Relaxed structures: SnSi3

One point defect at a time was put into SnSi3: Si vacancy (next to 3 Si and 1 Sn); Sn vacancy. The perfect cell has 28 atoms. Its lattice was held, and the atoms relaxed.

A neutral Si vacancy (next to 3 Si and 1 Sn) in SnSi3 (R3m), 28-atom cell, relaxed in PBEsol (VASP):
{"group": "R3", "cell": {"a": 10.67, "c": 19.856}, "sites": [["Si", "3a", 0, 0, 0.261], ["Si", "3a", 0, 0, 0.3801], ["Si", "9b", 0.0296, 0.1583, 0.9221], ["Si", "9b", 0.0406, 0.2286, 0.0414], ["Si", "9b", 0.041, 0.2362, 0.4133], ["Si", "9b", 0.1338, 0.7176, 0.381], ["Si", "9b", 0.1416, 0.7081, 0.7496], ["Si", "9b", 0.146, 0.7215, 0.2619], ["Sn", "3a", 0, 0, 0.7709], ["Sn", "9b", 0.0581, 0.2568, 0.5465], ["Sn", "9b", 0.146, 0.7366, 0.8821]]}

A neutral Sn vacancy in SnSi3 (R3m), 28-atom cell, relaxed in PBEsol (VASP):
{"group": "R3", "cell": {"a": 10.67, "c": 19.856}, "sites": [["Si", "3a", 0, 0, 0.2567], ["Si", "3a", 0, 0, 0.3755], ["Si", "3a", 0, 0, 0.7542], ["Si", "9b", 0.0297, 0.1599, 0.9197], ["Si", "9b", 0.0451, 0.2294, 0.0381], ["Si", "9b", 0.0454, 0.2409, 0.4076], ["Si", "9b", 0.142, 0.7144, 0.7459], ["Si", "9b", 0.1465, 0.7132, 0.3763], ["Si", "9b", 0.148, 0.7223, 0.2567], ["Sn", "9b", 0.0598, 0.2577, 0.5406], ["Sn", "9b", 0.1444, 0.7359, 0.8781]]}
